Relaxed structures from a DFT study of interstitial Pt in Si2ON2 (Cmc21)

They can include metastable forms and reference structures, such as a clean host or a free molecule. Learned potentials proposed many of the starting structures, and made any amorphous part.

A periodic cell (N32O16PtSi32, charge -4), relaxed in DD-RSH-CAM:
81
Lattice="8.8846 -5.5009 0 -8.8846 -5.5009 0 0 -5.5009 -9.712" pbc="T T T"
Si -2.927 -12.929 -9.693
Si -1.592 -10.168 -9.673
Si 2.797 -7.5 -9.69
Si -2.839 -7.376 -9.708
Si 1.574 -10.318 -9.598
Si -7.408 -10.171 -9.636
Si 7.513 -10.101 -9.614
O -4.508 -12.66 -9.544
O 4.466 -12.575 -9.543
O -0.01 -9.973 -9.477
N -2.542 -14.408 -8.966
N 1.837 -11.897 -8.976
N 6.986 -11.676 -8.996
N -6.16 -9.048 -9.006
N 1.896 -6.26 -8.952
N -2.065 -11.642 -8.91
N 2.467 -9.011 -8.919
N -2.459 -8.886 -8.938
Pt 0.071 -15.039 -7.768
Si 1.034 -12.78 -7.591
Si -1.282 -6.101 -7.375
Si -5.966 -9.122 -7.278
Si 6.019 -9.029 -7.28
Si -2.826 -8.931 -7.25
Si 1.509 -6.328 -7.275
Si -1.659 -11.727 -7.236
Si 2.85 -9.096 -7.216
O 4.46 -9.258 -7.099
O -0.085 -11.771 -6.967
O -4.385 -9.258 -7.025
O 0.051 -6.937 -6.844
N 2.417 -13.161 -6.519
N -2.491 -13.02 -6.488
N -2.043 -10.244 -6.471
N 2.542 -7.532 -6.52
N -2.417 -7.448 -6.538
N -6.738 -10.422 -6.433
N 2.065 -10.281 -6.45
N 6.793 -10.3 -6.421
Si 1.6 -10.207 -4.907
Si 2.869 -7.478 -4.851
Si -6.058 -7.431 -4.895
Si -2.867 -7.384 -4.899
Si -1.566 -10.129 -4.829
Si 6.029 -7.403 -4.822
Si -1.58 -4.675 -4.825
Si 1.626 -4.73 -4.825
O -4.462 -7.194 -4.684
O 0.006 -9.926 -4.607
O 4.453 -7.219 -4.579
O 0.024 -4.513 -4.649
N 1.975 -11.701 -4.072
N -2.011 -11.622 -4.068
N -6.457 -8.935 -4.056
N -2.451 -8.865 -4.066
N 2.447 -8.942 -4.042
N 6.52 -8.87 -4.048
N 2.017 -6.208 -4.035
N -2.025 -6.14 -4.039
Si -2.888 -9.06 -2.402
Si 2.9 -9.142 -2.412
Si 1.6 -6.38 -2.383
Si -7.291 -6.311 -2.407
Si -1.582 -6.319 -2.401
Si 7.292 -6.24 -2.392
Si 2.81 -3.599 -2.394
Si -2.81 -3.537 -2.408
O -0.01 -12.037 -2.267
O 4.509 -9.313 -2.269
O -4.483 -9.272 -2.246
O -0.001 -6.602 -2.23
N 2.494 -7.644 -1.657
N 6.461 -7.563 -1.652
N 2.189 -10.441 -1.605
N -2.121 -10.333 -1.613
N -6.524 -7.648 -1.63
N -2.486 -7.55 -1.637
N 1.997 -4.899 -1.592
N -1.953 -4.814 -1.634
O 0.052 -9.822 -0.707
Si 2.915 -7.504 0

A periodic cell (N32O16PtSi32), relaxed in HSE06:
81
Lattice="8.8846 -5.5009 0 -8.8846 -5.5009 0 0 -5.5009 -9.712" pbc="T T T"
O 0.002 -15.39 -9.487
O -4.44 -12.607 -9.477
O 4.444 -12.607 -9.475
Pt -0.003 -12.355 -9.525
O 0.003 -9.518 -9.423
N -2.497 -14.451 -8.964
N 2.501 -14.452 -8.965
N -6.931 -11.702 -8.961
N 6.934 -11.701 -8.961
N -2.525 -8.963 -8.973
N 2.532 -8.965 -8.973
N -1.953 -11.689 -8.933
N 1.95 -11.692 -8.935
Si -6.022 -9.091 -7.289
Si -2.884 -9.09 -7.298
Si 2.89 -9.089 -7.298
Si 6.028 -9.091 -7.288
Si -1.569 -6.346 -7.291
Si 1.574 -6.346 -7.29
Si -1.533 -11.836 -7.225
Si 1.539 -11.836 -7.223
O 0.002 -6.664 -7.05
O -4.454 -9.399 -7.043
O 4.459 -9.397 -7.041
O 0.003 -12.061 -6.702
N -2.466 -13.094 -6.529
N 2.473 -13.094 -6.529
N -6.937 -10.337 -6.54
N -1.974 -10.323 -6.527
N 1.981 -10.324 -6.527
N 6.942 -10.337 -6.539
N -2.497 -7.585 -6.54
N 2.502 -7.584 -6.539
Si -1.568 -10.171 -4.86
Si 1.575 -10.171 -4.86
Si -6.037 -7.439 -4.857
Si -2.89 -7.435 -4.871
Si 2.897 -7.435 -4.871
Si 6.043 -7.438 -4.858
Si -1.576 -4.697 -4.866
Si 1.581 -4.697 -4.867
O 0.003 -9.839 -4.629
O -4.464 -7.141 -4.639
O 4.471 -7.14 -4.64
O 0.003 -4.428 -4.626
N -1.946 -11.68 -4.102
N 1.952 -11.681 -4.101
N -6.427 -8.934 -4.099
N -2.498 -8.935 -4.105
N 2.504 -8.935 -4.105
N 6.432 -8.934 -4.098
N -2.021 -6.174 -4.105
N 2.027 -6.173 -4.105
Si -1.573 -6.353 -2.453
Si 1.578 -6.354 -2.454
Si -2.894 -9.096 -2.441
Si 2.898 -9.095 -2.441
O 0.002 -6.763 -2.449
Si -7.308 -6.333 -2.433
Si 7.312 -6.333 -2.433
Si -2.837 -3.596 -2.433
Si 2.841 -3.597 -2.433
O 0.002 -12.132 -2.19
O -4.468 -9.422 -2.204
O 4.472 -9.421 -2.203
N -1.97 -10.332 -1.675
N 1.974 -10.332 -1.676
N -6.402 -7.588 -1.675
N -2.52 -7.58 -1.688
N 2.523 -7.58 -1.687
N 6.405 -7.587 -1.675
N -1.889 -4.834 -1.678
N 1.894 -4.835 -1.678
Si -2.879 -7.449 -0.013
Si 2.883 -7.45 -0.013
Si -7.303 -4.697 -0.01
Si 7.307 -4.696 -0.009
Si -1.493 -4.645 -0.008
Si 1.499 -4.644 -0.009
Si -2.868 -1.944 -0.006
Si 2.873 -1.944 -0.007

A periodic cell (N32O16PtSi32), relaxed in DD-RSH-CAM:
81
Lattice="8.8846 -5.5009 0 -8.8846 -5.5009 0 0 -5.5009 -9.712" pbc="T T T"
O 0.003 -15.466 -9.506
O -4.42 -12.661 -9.511
O 4.424 -12.658 -9.51
Pt -0.009 -12.596 -9.543
O 0.002 -9.709 -9.451
N -2.474 -14.451 -8.953
N 2.478 -14.45 -8.952
N -6.89 -11.694 -8.95
N 6.895 -11.693 -8.952
N -2.502 -8.948 -8.957
N 2.507 -8.95 -8.956
N -1.954 -11.681 -8.926
N 1.95 -11.686 -8.925
Si -6.03 -9.08 -7.283
Si -2.887 -9.074 -7.287
Si 2.893 -9.074 -7.286
Si 6.036 -9.079 -7.284
Si -1.575 -6.336 -7.292
Si 1.579 -6.337 -7.29
Si -1.543 -11.817 -7.232
Si 1.553 -11.817 -7.229
O -4.459 -9.334 -7.067
O 4.465 -9.33 -7.066
O 0.002 -6.611 -7.096
O 0.005 -11.96 -6.783
N -2.433 -13.094 -6.518
N 2.442 -13.094 -6.516
N -6.916 -10.339 -6.529
N -2.014 -10.325 -6.512
N 2.024 -10.326 -6.51
N 6.921 -10.339 -6.529
N -2.474 -7.582 -6.525
N 2.478 -7.583 -6.523
Si -1.571 -10.177 -4.86
Si 1.578 -10.177 -4.858
Si -6.039 -7.443 -4.853
Si -2.889 -7.44 -4.864
Si 2.895 -7.439 -4.864
Si 6.046 -7.442 -4.856
Si -1.576 -4.699 -4.864
Si 1.581 -4.699 -4.864
O 0.004 -9.884 -4.661
O -4.464 -7.187 -4.66
O 4.471 -7.186 -4.663
O 0.003 -4.466 -4.654
N -1.964 -11.676 -4.093
N 1.971 -11.676 -4.091
N -6.445 -8.931 -4.087
N -2.473 -8.93 -4.094
N 2.479 -8.929 -4.093
N 6.45 -8.93 -4.088
N -2.036 -6.168 -4.099
N 2.043 -6.168 -4.098
O 0.002 -6.636 -2.451
Si -1.577 -6.335 -2.454
Si 1.582 -6.335 -2.454
Si -2.882 -9.084 -2.438
Si 2.886 -9.084 -2.436
Si -7.307 -6.328 -2.429
Si 7.312 -6.327 -2.43
Si -2.846 -3.582 -2.429
Si 2.85 -3.583 -2.428
O 0.002 -12.093 -2.211
O -4.458 -9.361 -2.225
O 4.462 -9.358 -2.224
N -1.984 -10.335 -1.668
N 1.989 -10.336 -1.667
N -6.417 -7.587 -1.661
N -2.482 -7.581 -1.684
N 2.483 -7.583 -1.68
N 6.421 -7.585 -1.663
N -1.936 -4.836 -1.663
N 1.941 -4.838 -1.661
Si -2.85 -7.453 -0.011
Si 2.854 -7.453 -0.008
Si -7.299 -4.705 -0.006
Si -1.534 -4.659 -0.002
Si 1.538 -4.66 0
Si 7.304 -4.703 -0.007
Si -2.884 -1.943 -0.003
Si 2.888 -1.945 -0.002

A periodic cell (N32O16PtSi32, charge -3, atomic moments summing to 0.4 μB), relaxed in r2SCAN:
81
Lattice="8.8846 -5.5009 0 -8.8846 -5.5009 0 0 -5.5009 -9.712" pbc="T T T"
Si -7.295 -10.198 -9.691
Si 7.315 -10.186 -9.694
Si -2.867 -7.483 -9.698
Si 2.882 -7.495 -9.697
O 0.01 -15.576 -9.365
O -4.433 -12.683 -9.444
O 4.447 -12.669 -9.445
O 0.001 -9.371 -9.274
N -2.499 -8.985 -8.975
N 2.503 -8.996 -8.975
N -2.489 -14.453 -8.935
N 2.498 -14.454 -8.937
N -6.878 -11.709 -8.944
N 6.893 -11.699 -8.948
N 2.11 -11.631 -8.853
N -2.119 -11.615 -8.85
Si -1.6 -11.805 -7.252
Si 1.598 -11.811 -7.252
Si -6.023 -9.091 -7.266
Si -2.864 -9.086 -7.312
Si 2.868 -9.093 -7.312
Si 6.027 -9.089 -7.267
Si -1.579 -6.343 -7.285
Si 1.588 -6.35 -7.283
O 0.003 -6.652 -7.057
O -0.001 -12.068 -7.015
O -4.445 -9.38 -7.012
O 4.45 -9.386 -7.01
N -2.444 -13.093 -6.502
N 2.442 -13.099 -6.5
N -6.927 -10.343 -6.519
N -1.967 -10.309 -6.484
N 1.971 -10.316 -6.484
N 6.937 -10.337 -6.519
N -2.493 -7.582 -6.519
N 2.498 -7.59 -6.515
Si 1.585 -10.154 -4.829
Si -1.578 -10.149 -4.83
Si -6.059 -7.44 -4.842
Si -2.889 -7.401 -4.835
Si 2.892 -7.405 -4.831
Si 6.063 -7.436 -4.842
Si -1.59 -4.726 -4.824
Si 1.596 -4.731 -4.823
O -4.487 -7.151 -4.655
O 0.004 -9.85 -4.603
O 4.49 -7.151 -4.649
O 0.003 -4.424 -4.648
N -1.935 -11.669 -4.081
N 1.94 -11.673 -4.079
N -6.439 -8.92 -4.092
N -2.508 -8.925 -4.088
N 2.514 -8.93 -4.085
N 6.447 -8.914 -4.091
N -2.124 -6.127 -4.047
N 2.123 -6.134 -4.044
O -0.003 -6.865 -3.138
Si -2.909 -9.068 -2.42
Si 2.911 -9.069 -2.416
Si -7.294 -6.328 -2.401
Si 7.305 -6.321 -2.403
Si -2.835 -3.603 -2.428
Si 2.843 -3.611 -2.43
Si -1.41 -6.407 -2.332
Si 1.401 -6.407 -2.328
O 0.005 -12.136 -2.17
O -4.468 -9.488 -2.224
O 4.475 -9.469 -2.217
N -1.944 -10.304 -1.66
N 1.959 -10.313 -1.657
N -6.364 -7.574 -1.673
N 2.63 -7.554 -1.704
N 6.375 -7.567 -1.675
N -2.649 -7.546 -1.718
N -1.871 -4.789 -1.708
N 1.873 -4.791 -1.71
Pt -0.012 -6.761 -0.428
Si -2.836 -7.43 -0.006
Si 2.856 -7.43 0
Si -1.367 -4.727 -0.04
Si 1.362 -4.737 -0.045

A periodic cell (N32O16PtSi32, charge -3, atomic moments summing to 0.4 μB), relaxed in r2SCAN:
81
Lattice="8.8846 -5.5009 0 -8.8846 -5.5009 0 0 -5.5009 -9.712" pbc="T T T"
Si -2.911 -12.938 -9.699
Si 2.909 -12.939 -9.705
Si -1.59 -10.176 -9.684
Si 1.579 -10.184 -9.686
Si -7.479 -10.094 -9.62
Si 7.49 -10.095 -9.615
O -4.476 -12.54 -9.503
O 4.469 -12.52 -9.511
O -0.005 -9.869 -9.451
N -2.627 -14.453 -8.987
N -7.014 -11.713 -8.994
N 7.011 -11.711 -8.996
N -6.236 -8.96 -9.004
N -2.519 -8.93 -8.956
N 2.507 -8.938 -8.957
N -1.962 -11.692 -8.941
N 1.946 -11.702 -8.944
Pt 0.014 -15.245 -7.702
Si -1.59 -11.807 -7.263
Si 1.568 -11.821 -7.266
Si -6.054 -9.072 -7.292
Si 6.03 -9.072 -7.285
Si -2.885 -9.008 -7.268
Si 2.868 -9.022 -7.269
Si -1.372 -6.257 -7.33
Si 1.378 -6.268 -7.325
O -4.454 -9.309 -7.018
O 4.437 -9.326 -7.018
O -0.012 -11.919 -6.933
O -0.001 -7.107 -6.845
N -2.496 -13.052 -6.508
N 2.488 -13.052 -6.505
N -2.016 -10.298 -6.516
N 1.997 -10.309 -6.52
N -2.496 -7.507 -6.546
N 2.491 -7.521 -6.545
N -6.761 -10.389 -6.42
N 6.772 -10.371 -6.424
Si -1.59 -10.155 -4.857
Si 1.58 -10.163 -4.859
Si -2.865 -7.412 -4.883
Si 2.861 -7.42 -4.883
Si -6.026 -7.415 -4.84
Si 6.024 -7.413 -4.838
Si -1.596 -4.692 -4.825
Si 1.6 -4.699 -4.825
O -0.004 -9.854 -4.638
O -4.448 -7.122 -4.587
O 4.444 -7.128 -4.59
O 0.002 -4.435 -4.593
N -1.962 -11.659 -4.088
N 1.952 -11.666 -4.089
N -6.441 -8.911 -4.074
N -2.492 -8.914 -4.083
N 2.487 -8.923 -4.087
N 6.445 -8.906 -4.073
N -1.973 -6.186 -4.056
N 1.969 -6.194 -4.056
Si -2.892 -9.099 -2.401
Si 2.889 -9.104 -2.405
Si 1.578 -6.354 -2.401
Si -7.294 -6.277 -2.395
Si -1.584 -6.349 -2.4
Si 7.288 -6.271 -2.394
Si -2.824 -3.563 -2.415
Si 2.821 -3.567 -2.414
O -0.004 -12.068 -2.221
O -4.49 -9.348 -2.226
O 4.488 -9.349 -2.234
O -0.004 -6.654 -2.174
N -6.453 -7.592 -1.661
N -2.515 -7.574 -1.656
N 2.509 -7.579 -1.66
N 6.445 -7.587 -1.663
N 1.936 -4.836 -1.651
N -2.124 -10.371 -1.611
N 2.126 -10.378 -1.615
N -1.941 -4.83 -1.65
O 0.003 -9.62 -0.714
Si -2.841 -1.892 -0.002
Si 2.832 -1.9 0
